Relaxed structures: Ba2SrTi3O9

In Ba2SrTi3O9, one Ba atom in 4 (site 1 of 2) was replaced by Cs or La. All runs used one cell of 30 atoms, in which the atoms and the lattice relaxed.

Cs substituting for Ba (site 1 of 2) in Ba2SrTi3O9 (Amm2), 1 in 4, spin-polarized, relaxed in PBEsol (VASP):
30
Lattice="-3.9155 5.7446 0.1988 3.9155 5.7446 0.1988 0 -3.1745 -8.6946" pbc="T T T"
Sr 0 -3.062 -8.601
Ti -1.953 -0.169 -8.527
Ti 1.953 -0.169 -8.527
Sr 0 2.713 -8.408
O -1.89 1.183 -7.341
O 1.89 1.183 -7.341
O -1.991 4 -7.114
O 1.991 4 -7.114
Ba 0 -0.145 -5.706
O 0 2.601 -5.745
Ti -1.963 2.786 -5.57
Ti 1.963 2.786 -5.57
O 0 8.42 -5.563
Cs 0 5.585 -5.524
O -2.018 4.017 -4.262
O 2.018 4.017 -4.262
O -1.909 1.279 -4.235
O 1.909 1.279 -4.235
O 0 -0.154 -2.864
Ba 0 2.827 -2.766
O 0 5.625 -2.584
Ba 0 8.529 -2.554
Ti -1.961 5.76 -2.537
Ti 1.961 5.76 -2.537
O -1.965 4.173 -1.375
O 1.965 4.173 -1.375
O -1.986 6.976 -1.207
O 1.986 6.976 -1.207
O 0 2.791 0.018
O 0 8.548 0.192

La substituting for Ba (site 1 of 2) in Ba2SrTi3O9 (Amm2), 1 in 4, relaxed in PBEsol (VASP):
30
Lattice="-3.9389 5.5797 -0.0006 3.9389 5.5797 -0.0006 0 -2.789 -8.3597" pbc="T T T"
O 0 -0.02 -8.354
O 0 5.601 -8.304
O -2.023 1.392 -6.984
O 2.023 1.392 -6.984
O -1.894 4.201 -6.976
O 1.894 4.201 -6.976
O 0 8.346 -5.66
Ba 0 0 -5.593
Ti -1.969 2.789 -5.624
O 0 2.815 -5.644
Ti 1.969 2.789 -5.624
La 0 5.576 -5.603
O -1.904 4.213 -4.242
O 1.904 4.213 -4.242
O -1.897 6.944 -4.246
O 1.897 6.944 -4.246
O 0 0.006 -2.782
Ba 0 2.777 -2.802
Ti -1.958 5.579 -2.782
O 0 5.574 -2.834
Ti 1.958 5.579 -2.782
Ba 0 8.381 -2.806
O -1.961 4.207 -1.384
O 1.961 4.207 -1.384
O -1.941 6.951 -1.382
O 1.941 6.951 -1.382
Sr 0 -0.012 -0.038
Ti -1.971 2.79 -0.018
Ti 1.971 2.79 -0.018
Sr 0 5.59 -0.027
